Orthorhombic Hf3NbO8 from first principles

Hf3NbO8 was modelled from Hf3ZrO8 (Pmm2; itself made from HfO2 by substitution) by replacing Zr by Nb.

Method
Structure relaxed by PBE in the program VASP. Relaxed separately: the machine-learned potential SevenNet-l3i5.

Computing times, on virtual CPUs of a shared server
Method | k-points | One run
PBE (VASP) | 8×4×6 | 2.7 min on 2 CPUs
SevenNet-l3i5 | n/a | under 1 s on 1 CPU
One run is the wall time to compute the 12-atom cell from scratch, at fixed geometry with those k-points, plus any analysis of its bands, orbitals and charges, which differs between methods.

Structure
Orthorhombic, Pmm2 (No. 25), with a = 3.587 Å, b = 7.162 Å, c = 5.199 Å
O 1c (1/2, 0, 0.310), 2g (0, 0.248, 0.194), 2g (0, 0.252, 0.696), 1c (1/2, 0, 0.818), 1d (1/2, 1/2, 0.299), 1d (1/2, 1/2, 0.800)
Nb 1a (0, 0, 0.000)
Hf 2h (1/2, 0.251, 0.499), 1b (0, 1/2, 0.995)

Stability
At 0 K, SevenNet-l3i5 finds almost no stiffness against one strain.

Properties
Property | PBE | SevenNet-l3i5
Formation energy (eV/atom) | −3.203 | −3.174
Volume per atom (Å³) | 11.13 | 11.31

It has no band gap in PBE, and the states at the Fermi level are mainly Nb d.